Relaxed structures: Ba2ScPd4Sn3

One point defect at a time was put into Ba2ScPd4Sn3: Pd vacancy (site 3 of 3); Sc-on-Pd antisite (site 3 of 3). The perfect cell has 30 atoms. Its lattice was held, and the atoms relaxed.

A neutral Pd vacancy (site 3 of 3) in Ba2ScPd4Sn3 (P-4m2), 30-atom cell, relaxed in r2SCAN:
29
Lattice="-4.6635 4.6635 0 -9.327 -4.6635 0 0 0 11.2073" pbc="T T T"
Sn -7.058 -2.365 0.018
Sn -11.596 -2.299 0.018
Sc -13.91 -0.044 0.07
Sc -9.407 0.044 0.07
Pd -7.026 -0.004 1.465
Pd -2.301 0.004 1.465
Pd -11.659 0 1.613
Ba -9.327 -2.332 2.893
Ba -4.659 -2.315 2.887
Ba -4.668 2.315 2.887
Sn -6.963 0.031 4.222
Sn -2.364 -0.031 4.222
Sn -11.659 0 4.356
Pd -6.805 -2.264 5.577
Pd -4.664 0 5.63
Pd -9.257 0.209 5.572
Pd -6.995 2.332 5.628
Pd -2.522 2.264 5.577
Pd -4.733 4.455 5.572
Sn -9.327 -2.332 6.502
Sn -4.576 -2.239 7.088
Sn -4.751 2.239 7.088
Ba -11.659 0 8.186
Ba -7.096 -0.095 8.329
Ba -2.231 0.095 8.329
Pd -9.378 2.292 9.781
Pd -4.612 2.372 9.781
Sc -4.664 0 11.194
Sn -6.995 2.332 11.175

A neutral Pd vacancy (site 3 of 3) in Ba2ScPd4Sn3 (P-4m2), 30-atom cell, relaxed in PBEsol:
29
Lattice="-4.6161 4.6161 0 -9.2322 -4.6161 0 0 0 11.0709" pbc="T T T"
Sn -11.461 -2.271 0.012
Sn -7.004 -2.345 0.012
Sc -13.771 -0.023 0.061
Sc -9.309 0.023 0.061
Pd -6.954 -0.007 1.434
Pd -2.278 0.007 1.434
Pd -11.54 0 1.596
Ba -4.62 -2.302 2.839
Ba -4.612 2.302 2.839
Ba -9.232 -2.308 2.872
Sn -6.887 0.036 4.137
Sn -2.345 -0.036 4.137
Sn -11.54 0 4.306
Pd -6.728 -2.228 5.516
Pd -4.616 0 5.55
Pd -9.15 0.214 5.514
Pd -2.504 2.228 5.516
Pd -4.699 4.402 5.514
Pd -6.924 2.308 5.551
Sn -9.232 -2.308 6.458
Sn -4.522 -2.205 7.024
Sn -4.71 2.205 7.024
Ba -11.54 0 8.082
Ba -7.027 -0.094 8.237
Ba -2.206 0.094 8.237
Pd -9.291 2.272 9.673
Pd -4.557 2.344 9.673
Sn -6.924 2.308 11.037
Sc -4.616 0 11.057

A neutral Sc-on-Pd antisite (site 3 of 3) in Ba2ScPd4Sn3 (P-4m2), 30-atom cell, relaxed in r2SCAN:
30
Lattice="-4.6635 4.6635 0 -9.327 -4.6635 0 0 0 11.2073" pbc="T T T"
Sc -4.664 0 0.007
Sn -11.586 -2.331 0.057
Sn -7.068 -2.332 0.057
Sc -9.368 0.171 0.115
Sc -4.622 4.493 0.115
Pd -6.986 0.031 1.509
Pd -2.341 -0.031 1.509
Pd -11.659 0 1.641
Ba -9.327 -2.332 2.908
Ba -4.672 -2.309 2.912
Ba -4.655 2.309 2.912
Sn -6.974 0.034 4.231
Sn -2.353 -0.034 4.231
Sn -11.659 0 4.385
Pd -6.838 -2.256 5.574
Pd -4.664 0 5.593
Pd -9.26 0.195 5.568
Pd -6.995 2.332 5.624
Pd -2.489 2.256 5.574
Pd -4.731 4.469 5.568
Sn -9.327 -2.332 6.523
Sn -4.621 -2.252 7.027
Sn -4.706 2.252 7.027
Ba -11.659 0 8.201
Ba -7.015 0.049 8.32
Ba -2.312 -0.049 8.32
Sc -9.327 -2.332 9.476
Pd -4.724 -2.3 9.754
Pd -4.603 2.3 9.754
Sn -6.995 2.332 11.204

A neutral Sc-on-Pd antisite (site 3 of 3) in Ba2ScPd4Sn3 (P-4m2), 30-atom cell, relaxed in PBEsol:
30
Lattice="-4.6161 4.6161 0 -9.2322 -4.6161 0 0 0 11.0709" pbc="T T T"
Sc -4.616 0 0.004
Sn -11.454 -2.29 0.053
Sn -7.011 -2.326 0.053
Sc -9.284 0.126 0.123
Sc -4.564 4.49 0.123
Pd -6.917 0.021 1.468
Pd -2.315 -0.021 1.468
Pd -11.54 0 1.642
Ba -9.232 -2.308 2.877
Ba -4.633 -2.296 2.857
Ba -4.6 2.296 2.857
Sn -6.894 0.046 4.145
Sn -2.338 -0.046 4.145
Sn -11.54 0 4.35
Pd -6.734 -2.21 5.508
Pd -4.616 0 5.526
Pd -9.145 0.222 5.505
Pd -2.498 2.21 5.508
Pd -4.703 4.394 5.505
Pd -6.924 2.308 5.56
Sn -9.232 -2.308 6.41
Sn -4.556 -2.214 6.992
Sn -4.676 2.214 6.992
Ba -11.54 0 8.085
Ba -6.954 0.032 8.231
Ba -2.278 -0.032 8.231
Sc -9.232 -2.308 9.318
Pd -4.686 -2.296 9.663
Pd -4.546 2.296 9.663
Sn -6.924 2.308 11.058
